NdVGa3 (P63/mmc)

The starting structure is that of LaVGe3 (P63/mmc), with La replaced by Nd, and Ge replaced by Ga.

Method
VASP relaxed the atoms and the lattice in PBE, with PBE PAW potentials (V_pv, Ga_d, Nd_3), a 520 eV cutoff, Gaussian smearing of 0.1 eV and 5×5×5 k-points along the computed cell's own vectors. The spins are collinear and spin–orbit coupling is left out, so no moment has an orbital part. An atom's moment is the part within a sphere round it, so the atoms' moments needn't add up to the cell's.

Computing times, on virtual CPUs of a shared server
Method | k-points | Work | Runs | Total CPU time
PBE (VASP) | 5×5×5 | 1 cell of 10 atoms, relaxed | 7 | 5.5 h
A total includes any relaxation, mostly from another method's geometry, and further runs for band edges, spin states, other properties or references, whose cells and meshes can differ.

The 4f electrons of Nd are frozen in the core, as in Nd³⁺, so no computed moment includes theirs. By Hund's rules the free ion has 3.27 μB, from spin and orbit together, and a crystal's field can lower that. The PBE formation energy is against the pure elements, each relaxed by the same method, and has no fitted corrections. In a test on known compounds, such values lay typically 0.05 eV per atom from measured enthalpies, and over 0.18 in one case of ten. It doesn't show whether the crystal is stable against other compounds.

Structure
The crystal is hexagonal, P63/mmc (No. 194), with a = 6.326 Å, c = 5.629 Å. These and the sites are of the conventional cell, and the computed one has 10 atoms.

Element | Site | Position | Spin moment in PBE, without the 4f electrons of Nd (μB)
V | 2a | 0, 0, 0 | 0.00
Ga | 6h | 0.1917, 0.3835, 1/4 | 0.00
Nd | 2d | 2/3, 1/3, 1/4 | 0.00

Results
Net spin moment of the 10-atom cell, without the 4f electrons of Nd: PBE gives 0.00 μB
Formation energy: PBE gives −0.413 eV/atom
Volume: PBE gives 19.51 Å³ per atom

In PBE the state given has no atom with a moment of 0.1 μB or more, and no gap or one of under 0.1 eV. Its spins started with sizes of 2.5 μB on V. The crystal was first relaxed from a start with parallel spins, and two other patterns of signs were then tried at that geometry. Both ended with much the same moments as the first. An order that wasn't tried may lie lower. The relaxation kept the symmetry of the atoms and their starting spins. Any distortions of under 0.02 Å were then averaged out.